MgTi3Pt4 (R-3m)

This crystal was modelled from MgTi3Co4 (R-3m) by replacing Co by Pt.

The geometry is from r2SCAN (our DFT code, 500 eV cutoff) under symmetry constraints. Single-point runs followed with v2-sregTM (VASP). Values from PBEsol (our DFT code) and the machine-learned potential SevenNet-0 follow a separate relaxation.

Computing times, on virtual CPUs of a shared AMD EPYC server
Method | k-points | One run
r2SCAN (our DFT code) | 10×10×10 | 78 s on 1 CPU
r2SCAN (VASP) | 10×10×10 | not given
PBEsol (our DFT code) | 10×10×10 | 51 s on 1 CPU
v2-sregTM (VASP) | 10×10×10 | not given
r2SCAN (our DFT code, second run) | 10×10×10 | 56 s on 1 CPU
SevenNet-0 | n/a | under 1 s on 1 CPU
PBEsol+DMFT (w2dynamics) | 10×10×10 | not given
One run is the wall time to compute the 8-atom cell from scratch, at fixed geometry with those k-points, plus any analysis of its bands, orbitals and charges, which differs between methods. DMFT's k-points and times are for primitive cells, which can have fewer atoms, and one run covers its bands and all the iterations of its loop.

A machine-learned potential finds that this structure, once disturbed, distorts and gains at least 6 meV per atom. v2-sregTM is a simplified and regularised form of Tao and Mo's meta-GGA. The density of states is a broadened average over interpolated bands, and can be 20% or more from the value at the Fermi level itself.

{"space_group": "R-3m (No. 166, hexagonal axes)", "abc_angstrom": [4.471, 4.471, 22.26], "angles": [90, 90, 120], "sites": [["Mg", "3a", 0, 0, 0], ["Ti", "3b", 0, 0, 0.5], ["Ti", "6c", 0, 0, 0.2553], ["Pt", "6c", 0, 0, 0.1358], ["Pt", "6c", 0, 0, 0.386]]}

Formation energy (eV/atom): r2SCAN gives −0.923, PBEsol gives −0.839, SevenNet-0 gives −0.938
Volume per atom (Å³): r2SCAN gives 16.06, PBEsol gives 15.74, SevenNet-0 gives 16.42
Density of states at E_F (states/eV per atom): r2SCAN gives 0.71, PBEsol gives 0.86, v2-sregTM gives 0.80
Highest phonon at Γ (cm⁻¹): PBEsol gives 279, SevenNet-0 gives 243

It has no band gap in r2SCAN, and the states at the Fermi level are mainly Ti d and Pt d. The hybrid HISS in our DFT code has no result, as its electronic state failed the program's own checks. The hybrid HSE06 in our DFT code has no result, as its electronic state failed the program's own checks. Dynamical mean-field theory (PBEsol+DMFT in w2dynamics; U = 3.7 eV and J = 0.57 eV on Ti d) describes the paramagnet at 600 K. Such results depend on U and J. The paramagnet is a Fermi liquid. It has a mass enhancement of 1.1 and no large unscreened d moment.

At 0 K, PBEsol finds it unstable, with imaginary vibration at the zone centre (down to 26i cm⁻¹).